Relaxed structures: Te2O3F2

In Te2O3F2, one O atom in 12 (site 3 of 3) was replaced by P or Se. All runs used one cell of 28 atoms, in which the atoms and the lattice relaxed.

Te2O3F2 (P-1), relaxed in rVV10 (our DFT code):
{"group": "P-1", "cell": {"a": 5.17, "b": 6.187, "c": 6.917, "alpha": 99.03, "beta": 110.63, "gamma": 91.52}, "sites": [["F", "2i", 0.1809, 0.4437, 0.7027], ["F", "2i", 0.4063, 0.7902, 0.5189], ["O", "2i", 0.0135, 0.8792, 0.6979], ["O", "2i", 0.1536, 0.6825, 0.0652], ["O", "2i", 0.3865, 0.1584, 0.0699], ["Te", "2i", 0.1136, 0.4009, 0.2165], ["Te", "2i", 0.3698, 0.0316, 0.7535]]}

Te2O3F2 (P-1), relaxed in r2SCAN+D3(BJ) (our DFT code):
{"group": "P-1", "cell": {"a": 5.11, "b": 6.241, "c": 6.849, "alpha": 98.37, "beta": 110.45, "gamma": 92.66}, "sites": [["F", "2i", 0.1736, 0.4587, 0.7083], ["F", "2i", 0.3925, 0.8014, 0.5246], ["O", "2i", 0.0147, 0.8704, 0.7064], ["O", "2i", 0.1395, 0.6831, 0.0664], ["O", "2i", 0.3872, 0.15, 0.0691], ["Te", "2i", 0.1162, 0.4031, 0.2137], ["Te", "2i", 0.365, 0.0256, 0.7563]]}

Te2O3F2 (P-1), relaxed in r2SCAN+D4 (our DFT code):
{"group": "P-1", "cell": {"a": 5.117, "b": 6.247, "c": 6.854, "alpha": 98.37, "beta": 110.44, "gamma": 92.66}, "sites": [["F", "2i", 0.1732, 0.4586, 0.7084], ["F", "2i", 0.3928, 0.8016, 0.5249], ["O", "2i", 0.0152, 0.87, 0.7066], ["O", "2i", 0.1393, 0.6829, 0.0664], ["O", "2i", 0.3871, 0.1497, 0.069], ["Te", "2i", 0.1157, 0.403, 0.2134], ["Te", "2i", 0.365, 0.0251, 0.7564]]}

P substituting for O (site 3 of 3) in Te2O3F2 (P-1), 1 in 12, spin-polarized, relaxed in HSE06+D3 (VASP):
28
Lattice="-2.9806 1.1898 -6.5704 5.0146 6.2198 0.0377 5.8951 -6.4445 0.0058" pbc="T T T"
O 4.357 1.823 -6.179
P -1.178 2.487 -6.186
O 2.866 5.337 -6.173
O 3.029 -0.971 -6.046
Te 2.485 3.438 -5.233
Te 2.463 -2.8 -5.079
Te 5.275 0.593 -5.063
Te 0.032 0.788 -4.931
F 0.695 -2.098 -4.683
O 6.857 1.537 -4.703
O 1.669 1.703 -4.681
F 0.871 4.262 -4.641
F 4.473 1.685 -3.603
F 5.224 -4.713 -3.318
F 3.551 -1.1 -3.054
F 2.971 5.48 -2.979
O 1.128 -0.654 -1.97
F 6.773 2.972 -1.921
O 6.442 -0.742 -1.823
F 7.144 -3.315 -1.679
Te 2.793 0.24 -1.74
Te 8.062 0.157 -1.539
Te 5.493 -2.425 -1.266
Te 5.217 3.906 -1.343
O 8.996 -1.043 -0.402
O 3.632 -0.864 -0.44
O 4.776 2.042 -0.396
O 4.91 -4.213 -0.31

P substituting for O (site 3 of 3) in Te2O3F2 (P-1), 1 in 12, spin-polarized, relaxed in rVV10 (our DFT code):
28
Lattice="-2.8742 1.1163 -6.4625 5.0168 6.2408 0.0284 5.6477 -6.2667 -0.0195" pbc="T T T"
P -0.912 2.661 -6.079
O 2.974 5.328 -6.059
O 2.988 -0.907 -5.993
O 4.291 1.902 -6.026
Te 2.575 3.389 -5.054
Te 2.386 -2.765 -4.989
Te 5.224 0.561 -4.918
Te 0.011 0.733 -4.801
O 6.887 1.466 -4.577
F 5.524 4.179 -4.52
F 0.868 4.261 -4.456
O 1.734 1.568 -4.432
F 4.464 1.78 -3.399
F 4.825 -4.477 -3.234
F 3.507 -1.082 -3.221
F 3.105 5.46 -3.052
O 0.955 -0.498 -2.021
O 6.198 -0.484 -1.942
F 6.797 3.043 -1.94
F 7.06 -3.155 -1.806
Te 2.69 0.377 -1.799
Te 7.885 0.374 -1.594
Te 5.283 -2.27 -1.368
Te 5.126 3.978 -1.361
O 8.793 -0.969 -0.46
O 3.534 -0.865 -0.52
O 4.656 -4.13 -0.364
O 4.652 2.05 -0.343

P substituting for O (site 3 of 3) in Te2O3F2 (P-1), 1 in 12, spin-polarized, relaxed in r2SCAN+D3(BJ) (our DFT code):
28
Lattice="-2.8665 1.1102 -6.3996 4.9378 6.202 0.0565 5.7409 -6.3739 -0.092" pbc="T T T"
O 3.005 -1.002 -5.952
O 4.313 1.765 -6.038
P -1.069 2.471 -5.991
O 2.863 5.273 -6.002
Te 2.532 3.346 -5.064
Te 2.45 -2.839 -4.967
Te 5.246 0.497 -4.945
Te 0.065 0.693 -4.758
O 6.858 1.42 -4.597
O 1.737 1.572 -4.493
F 5.56 4.017 -4.534
F 0.876 4.136 -4.473
F 4.504 1.638 -3.471
F 5.114 -4.696 -3.242
F 3.46 -1.02 -3.114
F 2.944 5.475 -2.975
O 1.032 -0.579 -2.002
O 6.242 -0.656 -1.916
F 6.715 3.031 -1.9
F 7.029 -3.227 -1.767
Te 2.713 0.316 -1.755
Te 7.881 0.229 -1.609
Te 5.094 3.917 -1.353
Te 5.331 -2.383 -1.35
O 8.82 -1.025 -0.5
O 3.541 -0.858 -0.487
O 4.76 -4.184 -0.379
O 4.693 2.013 -0.402

P substituting for O (site 3 of 3) in Te2O3F2 (P-1), 1 in 12, spin-polarized, relaxed in r2SCAN+D4 (our DFT code):
28
Lattice="-2.8751 1.1154 -6.408 4.9459 6.2054 0.0551 5.7586 -6.3839 -0.089" pbc="T T T"
O 3.011 -1.002 -5.958
O 4.32 1.769 -6.047
P -1.083 2.462 -6
O 2.867 5.28 -6.012
Te 2.531 3.353 -5.072
Te 2.455 -2.84 -4.974
Te 5.252 0.503 -4.952
Te 0.068 0.696 -4.765
O 6.863 1.426 -4.601
O 1.737 1.58 -4.502
F 5.575 4.019 -4.542
F 0.878 4.145 -4.482
F 4.506 1.641 -3.478
F 5.134 -4.706 -3.246
F 3.474 -1.024 -3.112
F 2.949 5.481 -2.976
O 1.042 -0.588 -2.007
O 6.262 -0.663 -1.915
F 6.723 3.026 -1.903
F 7.047 -3.236 -1.762
Te 2.721 0.31 -1.754
Te 7.901 0.223 -1.608
Te 5.108 3.918 -1.355
Te 5.35 -2.388 -1.348
O 8.838 -1.027 -0.496
O 3.551 -0.86 -0.485
O 4.776 -4.19 -0.379
O 4.702 2.015 -0.402

Se substituting for O (site 3 of 3) in Te2O3F2 (P-1), 1 in 12, relaxed in HSE06+D3 (VASP):
28
Lattice="-3.1915 1.1741 -6.6127 5.2947 6.1147 0.0798 6.134 -6.2914 0.0936" pbc="T T T"
O 4.487 1.798 -6.1
Se -1.134 2.754 -6.146
O 3.074 5.25 -6.134
O 3.004 -0.949 -6.037
Te 2.628 3.396 -5.173
Te 2.39 -2.784 -5.1
Te 5.409 0.553 -5.004
Te -0.019 0.901 -4.967
F 0.668 -1.999 -4.694
O 7 1.489 -4.668
O 1.666 1.7 -4.658
F 1.069 4.326 -4.608
F 4.629 1.654 -3.516
F 5.391 -4.517 -3.231
F 3.639 -1.043 -3.015
F 3.117 5.322 -2.931
O 1.218 -0.622 -1.914
F 7.113 2.909 -1.918
F 7.323 -3.3 -1.658
O 6.761 -0.731 -1.736
Te 2.864 0.271 -1.739
Te 8.398 0.132 -1.43
Te 5.718 -2.37 -1.222
Te 5.585 3.815 -1.241
O 3.739 -0.755 -0.413
O 5.081 -4.158 -0.292
O 9.303 -1.078 -0.281
O 5.199 1.998 -0.323

Se substituting for O (site 3 of 3) in Te2O3F2 (P-1), 1 in 12, relaxed in rVV10 (our DFT code):
28
Lattice="-3.0263 1.0964 -6.4798 5.2378 6.17 0.0543 5.8384 -6.1506 0.0296" pbc="T T T"
O 2.977 -0.882 -5.981
O 4.435 1.856 -5.974
Se -0.958 2.824 -5.989
O 3.161 5.287 -6.049
Te 2.295 -2.764 -4.996
Te 2.74 3.388 -5.032
Te 5.369 0.508 -4.888
Te 0.029 0.804 -4.803
O 7.025 1.427 -4.555
F 5.666 4.153 -4.473
O 1.761 1.585 -4.42
F 1.09 4.341 -4.449
F 4.595 1.712 -3.332
F 3.54 -0.974 -3.169
F 4.989 -4.4 -3.146
F 3.267 5.338 -3.016
O 1.022 -0.471 -2.005
F 7.09 3.017 -1.964
O 6.468 -0.482 -1.895
F 7.155 -3.141 -1.795
Te 2.73 0.411 -1.811
Te 8.174 0.335 -1.531
Te 5.438 -2.207 -1.331
Te 5.424 3.894 -1.314
O 3.625 -0.75 -0.499
O 9.069 -1.01 -0.389
O 4.717 -4.044 -0.35
O 5.045 2.035 -0.332

Se substituting for O (site 3 of 3) in Te2O3F2 (P-1), 1 in 12, relaxed in r2SCAN+D3(BJ) (our DFT code):
28
Lattice="-3.0614 1.0876 -6.422 5.1976 6.0895 0.0957 5.9832 -6.2306 -0.0285" pbc="T T T"
O 4.464 1.719 -5.961
O 3.064 5.183 -5.969
O 2.99 -0.978 -5.941
Se -1.032 2.707 -5.934
Te 2.39 -2.838 -4.988
Te 2.687 3.306 -5.001
Te 5.39 0.433 -4.889
Te 0.038 0.788 -4.784
F 0.604 -2.114 -4.586
O 7.01 1.347 -4.558
O 1.742 1.567 -4.455
F 1.099 4.204 -4.417
F 4.659 1.576 -3.383
F 5.281 -4.543 -3.176
F 3.515 -0.984 -3.074
F 3.113 5.315 -2.914
O 1.097 -0.547 -1.962
O 6.566 -0.646 -1.853
F 7.033 2.955 -1.907
F 7.199 -3.212 -1.76
Te 2.766 0.335 -1.765
Te 8.228 0.189 -1.517
Te 5.551 -2.321 -1.321
Te 5.434 3.806 -1.274
O 3.641 -0.757 -0.466
O 4.921 -4.124 -0.379
O 9.127 -1.082 -0.394
O 5.096 1.966 -0.338

Se substituting for O (site 3 of 3) in Te2O3F2 (P-1), 1 in 12, relaxed in r2SCAN+D4 (our DFT code):
28
Lattice="-3.0707 1.0937 -6.4334 5.2031 6.0991 0.0968 5.9968 -6.2468 -0.0234" pbc="T T T"
O 4.466 1.728 -5.971
O 3.06 5.19 -5.979
O 2.995 -0.979 -5.949
Se -1.044 2.705 -5.942
Te 2.39 -2.841 -4.995
Te 2.681 3.312 -5.011
Te 5.39 0.443 -4.897
Te 0.036 0.791 -4.791
F 0.606 -2.114 -4.595
O 7.009 1.359 -4.562
O 1.74 1.572 -4.468
F 1.094 4.21 -4.425
F 4.655 1.583 -3.391
F 5.302 -4.558 -3.173
F 3.526 -0.99 -3.071
F 3.113 5.329 -2.917
O 1.105 -0.559 -1.963
O 6.582 -0.653 -1.85
F 7.035 2.953 -1.909
F 7.219 -3.221 -1.752
Te 2.772 0.325 -1.762
Te 8.243 0.185 -1.515
Te 5.571 -2.329 -1.317
Te 5.441 3.809 -1.272
O 3.647 -0.762 -0.462
O 4.937 -4.132 -0.375
O 9.14 -1.081 -0.388
O 5.1 1.968 -0.337
